Orthorhombic TiSiTaC3 from first principles

This crystal was derived from TiSiTaC3 (Imm2; itself made from SiC by substitution) by rearranging the Si and Ti atoms into a pattern of space group C2221.

Method
We optimised the atoms and lattice with plane-wave PBE in VASP, keeping the symmetry. For comparison we relaxed it with the machine-learned potential PET-OMAD-S.

Computing times, on virtual CPUs of a shared server
Method | k-points | One run
PBE (VASP) | 7×7×7 | 3.5 min on 2 CPUs
PET-OMAD-S | n/a | under 1 s on 1 CPU
One run is the wall time to compute the 12-atom cell from scratch, at fixed geometry with those k-points, plus any analysis of its bands, orbitals and charges, which differs between methods.

The density of states is a broadened average over interpolated bands, and can be 20% or more from the value at the Fermi level itself. The formation energy's elemental references include diamond-cubic C.

Structure
data_TiSiTaC3
_symmetry_space_group_name_H-M 'C2221'
_symmetry_Int_Tables_number 20
_cell_length_a 4.754
_cell_length_b 13.498
_cell_length_c 4.729
_cell_angle_alpha 90
_cell_angle_beta 90
_cell_angle_gamma 90
loop_
_atom_site_label
_atom_site_fract_x
_atom_site_fract_y
_atom_site_fract_z
C1 0.7722 0 0
C2 0.2614 0.3404 0.4783
Si1 0 0.0764 0.75
Ti1 0 0.5829 0.25
Ta1 0 0.2478 0.25

Properties
Property | PBE | PET-OMAD-S
Formation energy (eV/atom) | −0.016 | −0.022
Volume per atom (Å³) | 12.65 | 12.41
Bulk modulus (GPa) | n/a | 193
Density of states within 0.4 eV of E_F (states/eV per atom) | 0.40 | n/a

It has no band gap in PBE, and the states at the Fermi level are mainly Ti d and Ta d.

Stability
At 0 K, PET-OMAD-S finds no imaginary vibration in a supercell of 48 atoms. In PBE another ordering, of space group Imm2, lies 19 meV/atom lower.